Computed properties of HgZn4As3 (P4/mmm)

HgZn4As3 was built from RbZn4As3 (P4/mmm) by replacing Rb by Hg.

How was it computed?
The geometry is from PBEsol (VASP, 450 eV cutoff) under symmetry constraints. Values from the machine-learned potential PET-OMAD-S follow a separate relaxation.

Computing times, on virtual CPUs of a shared server
Method | k-points | Work | Runs | Total CPU time
PBEsol (VASP) | 9×9×4 | 4 cells of 8 atoms, relaxed, some with elastic constants | 109 | 8.8 h
PET-OMAD-S | n/a | 4 cells of 8 atoms, relaxed, some with phonons and elastic constants | 107 | 3 min
This crystal was computed as one of a series. A total includes any relaxation, mostly from another method's geometry, and further runs for band edges, spin states, other properties or references, whose cells and meshes can differ.

PBEsol: This metal's shear constants change too much with the k-mesh or smearing to give. The density of states is a broadened average over interpolated bands, and can be 20% or more from the value at the Fermi level itself.

Where are the atoms?
{"space_group": "P4/mmm (No. 123)", "abc_angstrom": [4.006, 4.006, 10.052], "angles": [90, 90, 90], "sites": [["Zn", "4i", 0, 0.5, 0.1687], ["As", "1a", 0, 0, 0], ["As", "2h", 0.5, 0.5, 0.3151], ["Hg", "1b", 0, 0, 0.5]]}

What is known of its stability?
At 0 K, local-orbital optB88-vdW in the program CP2K finds no imaginary vibration at the zone centre, though PET-OMAD-S finds almost no stiffness against one strain. In PBEsol it is unstable against its elements.

What does the calculation predict?
Property | Method and value
Formation energy (eV/atom) | PBEsol gives 0.021, PET-OMAD-S gives 0.013
Volume per atom (Å³) | PBEsol gives 20.16, PET-OMAD-S gives 19.65
Density of states at E_F (states/eV per atom) | PBEsol gives 0.29
Highest phonon at Γ (cm⁻¹) | PET-OMAD-S gives 203

It has no band gap in PBEsol. Local-orbital optB88-vdW in the program CP2K disagrees on the volume per atom, giving 22.30 Å³.